Orthorhombic Ba2Ca2LiZn from first principles

This crystal was derived from BaCaZn (Cmcm) by replacing 50% of the Zn by Cd in an ordered pattern, then replacing Cd by Li.

GPAW relaxed the cell in PBEsol, with GPAW's PBE PAW data sets, plane waves to 550 eV, Gaussian smearing of 0.1 eV. That geometry also served for the hybrid HSE06 (VASP). A copy was also relaxed with the machine-learned potential PET-OMat-S and r2SCAN (VASP).

Computing times, on virtual CPUs of a shared Intel Xeon server
Method | k-points | One run
PBEsol (GPAW) | 8×8×3 | 6 min on 6 CPUs
r2SCAN-L (VASP) | 8×8×3 | not given
r2SCAN (VASP) | 8×8×3 | not given
HSE06 (VASP) | 8×8×4 | not given
PET-OMat-S | n/a | under 1 s on 1 CPU
One run is the wall time to compute the 6-atom cell from scratch, at fixed geometry with those k-points, plus any analysis of its bands, orbitals and charges, which differs between methods. HSE06 (VASP) takes its exact exchange from every second k-point along each axis.

HSE06 tends to make a metal's bands too wide and its moments too large, so a GGA is often nearer to measurement. The density of states is a broadened average over interpolated bands, and can be 20% or more from the value at the Fermi level itself.

{"space_group": "Amm2 (No. 38)", "abc_angstrom": [4.522, 4.394, 23.025], "angles": [90, 90, 90], "sites": [["Ca", "2a", 0, 0, 0.57], ["Ca", "2b", 0.5, 0, 0.4334], ["Li", "2a", 0, 0, 0.9682], ["Zn", "2b", 0.5, 0, 0.0341], ["Ba", "2a", 0, 0, 0.8138], ["Ba", "2b", 0.5, 0, 0.1805]]}

Formation energy (eV/atom): PBEsol gives −0.044, PET-OMat-S gives −0.069, r2SCAN gives −0.061
Volume per atom (Å³): PBEsol gives 38.12, PET-OMat-S gives 40.92, r2SCAN gives 41.11
Bulk modulus (GPa): PET-OMat-S gives 14
Density of states at E_F (states/eV per atom): PBEsol gives 1.04, HSE06 gives 0.65, r2SCAN gives 0.93

It has no band gap in PBEsol. It has none in HSE06 either. Local-orbital LDA in the program SIESTA disagrees on the volume per atom, giving 32.87 Å³.

At 0 K, PET-OMat-S finds no imaginary vibration in a supercell of 24 atoms.